Relaxed structures: MgHfZn2

In MgHfZn2, a fraction x of the Zn atoms was replaced by Cd. Every composition used one cell of 8 atoms with 4 of these sites, and the atoms and the lattice relaxed.

MgHfZn2 (P4/mmm), relaxed in r2SCAN (VASP):
{"group": "P4/mmm", "cell": {"a": 4.483, "c": 3.438}, "sites": [["Hf", "1c", 0.5, 0.5, 0], ["Mg", "1a", 0, 0, 0], ["Zn", "2e", 0, 0.5, 0.5]]}

MgHfZn2 (P4/mmm), relaxed in PBEsol (Quantum ESPRESSO):
{"group": "P4/mmm", "cell": {"a": 4.461, "c": 3.421}, "sites": [["Hf", "1c", 0.5, 0.5, 0], ["Mg", "1a", 0, 0, 0], ["Zn", "2e", 0, 0.5, 0.5]]}

MgHfZn2 (P4/mmm), relaxed in GAM (VASP):
{"group": "P4/mmm", "cell": {"a": 4.549, "c": 3.512}, "sites": [["Hf", "1c", 0.5, 0.5, 0], ["Mg", "1a", 0, 0, 0], ["Zn", "2e", 0, 0.5, 0.5]]}

Mg2Hf2Zn3Cd (Fmmm), relaxed in PBEsol (Quantum ESPRESSO):
{"group": "Fmmm", "cell": {"a": 6.987, "b": 8.967, "c": 9.142}, "sites": [["Cd", "4a", 0, 0, 0], ["Hf", "8d", 0.25, 0, 0.25], ["Mg", "8e", 0.25, 0.25, 0], ["Zn", "4b", 0, 0, 0.5], ["Zn", "8c", 0, 0.25, 0.25]]}

Mg2Hf2Zn3Cd (Fmmm), relaxed in GAM (VASP):
{"group": "Fmmm", "cell": {"a": 7.195, "b": 9.14, "c": 9.309}, "sites": [["Cd", "4a", 0, 0, 0], ["Hf", "8d", 0.25, 0, 0.25], ["Mg", "8e", 0.25, 0.25, 0], ["Zn", "4b", 0, 0, 0.5], ["Zn", "8c", 0, 0.25, 0.25]]}

MgHfZnCd (Pmmm), relaxed in r2SCAN (VASP):
{"group": "Pmmm", "cell": {"a": 3.593, "b": 4.521, "c": 4.681}, "sites": [["Cd", "1f", 0.5, 0.5, 0], ["Hf", "1g", 0, 0.5, 0.5], ["Mg", "1a", 0, 0, 0], ["Zn", "1d", 0.5, 0, 0.5]]}

MgHfZnCd (Pmmm), relaxed in PBEsol (Quantum ESPRESSO):
{"group": "Pmmm", "cell": {"a": 3.572, "b": 4.499, "c": 4.656}, "sites": [["Cd", "1f", 0.5, 0.5, 0], ["Hf", "1g", 0, 0.5, 0.5], ["Mg", "1a", 0, 0, 0], ["Zn", "1d", 0.5, 0, 0.5]]}

MgHfZnCd (Pmmm), relaxed in GAM (VASP):
{"group": "Pmmm", "cell": {"a": 3.714, "b": 4.562, "c": 4.721}, "sites": [["Cd", "1f", 0.5, 0.5, 0], ["Hf", "1g", 0, 0.5, 0.5], ["Mg", "1a", 0, 0, 0], ["Zn", "1d", 0.5, 0, 0.5]]}

Mg2Hf2ZnCd3 (Fmmm), relaxed in PBEsol (Quantum ESPRESSO):
{"group": "Fmmm", "cell": {"a": 7.269, "b": 9.202, "c": 9.343}, "sites": [["Cd", "4b", 0, 0, 0.5], ["Cd", "8c", 0, 0.25, 0.25], ["Hf", "8e", 0.25, 0.25, 0], ["Mg", "8d", 0.25, 0, 0.25], ["Zn", "4a", 0, 0, 0]]}

Mg2Hf2ZnCd3 (Fmmm), relaxed in GAM (VASP):
{"group": "Fmmm", "cell": {"a": 7.565, "b": 9.332, "c": 9.478}, "sites": [["Cd", "4b", 0, 0, 0.5], ["Cd", "8c", 0, 0.25, 0.25], ["Hf", "8e", 0.25, 0.25, 0], ["Mg", "8d", 0.25, 0, 0.25], ["Zn", "4a", 0, 0, 0]]}

MgHfCd2 (P4/mmm), relaxed in r2SCAN (VASP):
{"group": "P4/mmm", "cell": {"a": 4.705, "c": 3.73}, "sites": [["Cd", "2e", 0, 0.5, 0.5], ["Hf", "1c", 0.5, 0.5, 0], ["Mg", "1a", 0, 0, 0]]}

MgHfCd2 (P4/mmm), relaxed in PBEsol (Quantum ESPRESSO):
{"group": "P4/mmm", "cell": {"a": 4.684, "c": 3.698}, "sites": [["Cd", "2e", 0, 0.5, 0.5], ["Hf", "1c", 0.5, 0.5, 0], ["Mg", "1a", 0, 0, 0]]}

MgHfCd2 (P4/mmm), relaxed in GAM (VASP):
{"group": "P4/mmm", "cell": {"a": 4.737, "c": 3.875}, "sites": [["Cd", "2e", 0, 0.5, 0.5], ["Hf", "1c", 0.5, 0.5, 0], ["Mg", "1a", 0, 0, 0]]}
